Computed properties of HfWTaC3 (P3m1)

HfWTaC3 was built from TiWTaC3 (P3m1; itself made from TaC by substitution) by replacing Ti by Hf.

How was it computed?
The geometry is from PBEsol (VASP, 520 eV cutoff) under symmetry constraints. Values from the machine-learned potential PET-OMAD-S follow a separate relaxation.

Computing times, on virtual CPUs of a shared server
Method | k-points | One run
PBEsol (VASP) | 15×15×6 | not given
MS2 (GPAW) | 15×15×6 | 4.6 min on 6 CPUs
PET-OMAD-S | n/a | under 1 s on 1 CPU
One run is the wall time to compute the 6-atom cell from scratch, at fixed geometry with those k-points, plus any analysis of its bands, orbitals and charges, which differs between methods.

The density of states is a broadened average over interpolated bands, and can be 20% or more from the value at the Fermi level itself. The formation energy's elemental references include diamond-cubic C.

Where are the atoms?
The crystal is trigonal, P3m1 (No. 156), with a = 3.153 Å, c = 7.705 Å. Its sites are C 1b (1/3, 2/3, 0.821), 1a (0, 0, 0.505), 1c (2/3, 1/3, 0.174); Hf 1a (0, 0, 0.997); Ta 1b (1/3, 2/3, 0.341); W 1c (2/3, 1/3, 0.663).

What does the calculation predict?
Formation energy (eV/atom): PBEsol gives −0.552, PET-OMAD-S gives −0.561
Volume per atom (Å³): PBEsol gives 11.06, PET-OMAD-S gives 11.07
Bulk modulus (GPa): PET-OMAD-S gives 298
Density of states at E_F (states/eV per atom): PBEsol gives 0.34

It has no band gap in PBEsol, and the states at the Fermi level are mainly W d, Ta d and C p.

What is known of its stability?
At 0 K, PET-OMAD-S finds it unstable, with imaginary vibration in a supercell of 24 atoms (down to 113i cm⁻¹).